Magnetic moments of Ho2Fe4Si5 (Ibam)

The starting structure is that of Cr4Zr2Si5 (Ibam), with Zr replaced by Ho, and Cr replaced by Fe.

Method
VASP relaxed the atoms and the lattice in PBE, with PBE PAW potentials (Si, Fe_pv, Ho_3), a 520 eV cutoff, Gaussian smearing of 0.1 eV and 5×5×5 k-points along the computed cell's own vectors. The spins are collinear and spin–orbit coupling is left out, so no moment has an orbital part. An atom's moment is the part within a sphere round it, so the atoms' moments needn't add up to the cell's. In a test, such moments on V to Ni lay typically 0.2 to 0.4 μB from measured ordered moments. In a test, a search of spin orders like the one below ended with antiparallel spins for three in four known antiferromagnets, and with parallel ones for seven in eight ferromagnets.

Computing times, on virtual CPUs of a shared server
Method | k-points | Work | Runs | Total CPU time
PBE (VASP) | 5×5×5 | 1 cell of 22 atoms, relaxed | 5 | 7 h
A total includes any relaxation, mostly from another method's geometry, and further runs for band edges, spin states, other properties or references, whose cells and meshes can differ.

A machine-learned potential finds that the relaxed structure, once disturbed, distorts and gains about 76 meV per atom or more. The 4f electrons of Ho are frozen in the core, as in Ho³⁺, so no computed moment includes theirs. By Hund's rules the free ion has 10 μB, from spin and orbit together, and a crystal's field can lower that. The PBE formation energy is against the pure elements, each relaxed by the same method, and has no fitted corrections. In a test on known compounds, such values lay typically 0.05 eV per atom from measured enthalpies, and over 0.18 in one case of ten. It doesn't show whether the crystal is stable against other compounds.

Structure
The crystal is orthorhombic (Ibam). Its 22-atom cell in extended XYZ format, in Å:
22
Lattice="0 0 5.0932 7.6091 0 0 -3.8046 8.1266 2.5466" pbc="T T T"
Si 0 0 1.273
Si 0 0 3.82
Si 1.659 3.352 2.547
Si 2.146 4.774 5.093
Si 0.463 7.043 2.547
Si 3.342 1.084 5.093
Si 4.267 1.084 2.547
Si -0.463 7.043 5.093
Si 5.95 3.352 5.093
Si -2.146 4.774 2.547
Fe 3.805 3.124 3.82
Fe 0 5.003 6.366
Fe 1.879 0.884 2.547
Fe 1.925 7.243 5.093
Fe -1.925 7.243 2.547
Fe 5.73 0.884 5.093
Fe 0 5.003 3.82
Fe 3.805 3.124 1.273
Ho 2.851 5.822 2.547
Ho 0.953 2.305 5.093
Ho -0.953 2.305 2.547
Ho 4.758 5.822 5.093

Spin moments in μB, without the 4f electrons of Ho, in the same order of atoms:
PBE: −0.03 −0.03 −0.03 −0.03 −0.02 −0.02 −0.02 −0.02 −0.03 −0.03 1.69 1.69 1.15 1.15 1.15 1.15 1.69 1.69 −0.07 −0.07 −0.07 −0.07

Results
Net spin moment of the 22-atom cell, without the 4f electrons of Ho: PBE gives 10.43 μB
Formation energy: PBE gives −0.417 eV/atom
Volume: PBE gives 14.32 Å³ per atom

In PBE the state given has parallel spins, and no gap or one of under 0.1 eV. Its spins started with sizes of 3 μB on Fe. The crystal was first relaxed from a start with parallel spins, and two other patterns of signs were then tried at that geometry. The first state is the one given. The nearest other had antiparallel spins that don't cancel, with a net moment of 3.76 μB for this cell, and lay 16 meV per atom of Fe above it. An order that wasn't tried may lie lower. The relaxation kept the symmetry of the atoms and their starting spins. Any distortions of under 0.02 Å were then averaged out.